Relaxed structures: MnZn

One point defect at a time was put into MnZn: Mn vacancy; Zn vacancy. The perfect cell has 32 atoms. Its lattice was held, and the atoms relaxed.

A neutral Mn vacancy in MnZn (Pm-3m), 32-atom cell, spin-polarized, relaxed in PBE (VASP):
{"group": "Fm-3m", "cell": {"a": 12.103}, "sites": [["Mn", "4b", 0, 0, 0.5], ["Mn", "8c", 0.25, 0.25, 0.25], ["Mn", "24d", 0, 0.25, 0.25], ["Mn", "24e", 0, 0, 0.257], ["Zn", "32f", 0.1171, 0.1171, 0.1171], ["Zn", "32f", 0.126, 0.126, 0.374]]}

A neutral Zn vacancy in MnZn (Pm-3m), 32-atom cell, spin-polarized, relaxed in PBE (VASP):
{"group": "Fm-3m", "cell": {"a": 12.103}, "sites": [["Mn", "32f", 0.1191, 0.1191, 0.3809], ["Mn", "32f", 0.1251, 0.1251, 0.1251], ["Zn", "4a", 0, 0, 0], ["Zn", "8c", 0.25, 0.25, 0.25], ["Zn", "24d", 0, 0.25, 0.25], ["Zn", "24e", 0, 0, 0.2481]]}
